Relaxed structures: Hf3ZrO8

One point defect at a time was put into Hf3ZrO8: Zr interstitial; Li interstitial. The perfect cell has 24 atoms. Its lattice was held, and the atoms relaxed.

A neutral Zr interstitial in Hf3ZrO8 (I-42m), 24-atom cell, relaxed in PBEsol (VASP):
25
Lattice="-2.5178 2.5178 5.1425 2.5178 -2.5178 5.1425 5.0357 5.0357 0" pbc="T T T"
O 1.228 1.302 1.395
O 3.81 3.748 1.388
Hf 0 2.518 2.669
Hf 5.036 2.518 2.788
O 1.306 -1.201 3.754
O 3.73 1.201 3.754
O 1.284 3.803 3.756
O 3.752 6.268 3.756
O 1.237 1.259 3.884
O 3.835 3.738 3.992
Zr 2.536 -2.371 5.14
Hf 0.164 0.016 5.139
Hf 4.871 -0.016 5.139
Zr 2.5 2.371 5.14
Zr 2.518 5.036 5.148
O -1.198 1.297 6.328
O 1.198 3.739 6.328
O 1.255 -1.241 6.366
O 3.78 1.241 6.366
O 1.289 1.216 6.538
O 3.743 3.806 6.53
Hf 5.036 2.518 7.509
Hf 0 2.518 7.597
O 1.281 1.259 9.027
O 3.718 3.816 9.134

A neutral Li interstitial in Hf3ZrO8 (I-42m), 24-atom cell, spin-polarized, relaxed in PBEsol (VASP):
25
Lattice="-2.5178 2.5178 5.1425 2.5178 -2.5178 5.1425 5.0357 5.0357 0" pbc="T T T"
O 1.217 1.255 1.414
O 3.954 3.821 1.666
Hf 0 2.518 2.583
Hf 5.036 2.518 2.749
O 1.277 -1.217 3.632
O 3.758 1.217 3.632
O 1.225 3.815 3.61
O 3.811 6.256 3.61
O 1.255 1.324 3.89
O 3.77 3.81 4.249
Hf 0.151 0.095 5.049
Zr 2.482 -2.373 5.174
Zr 2.554 2.373 5.174
Li 2.518 5.036 5.275
O -1.179 1.251 6.148
O 1.179 3.785 6.148
O 3.958 1.293 6.237
O 6.113 3.743 6.237
O 1.301 1.263 6.557
O 3.6 3.733 6.809
Hf 0 2.518 7.584
Hf 5.036 2.518 7.663
O 1.263 1.194 9.033
O 3.783 3.743 9.391
Hf 2.367 2.423 10.192
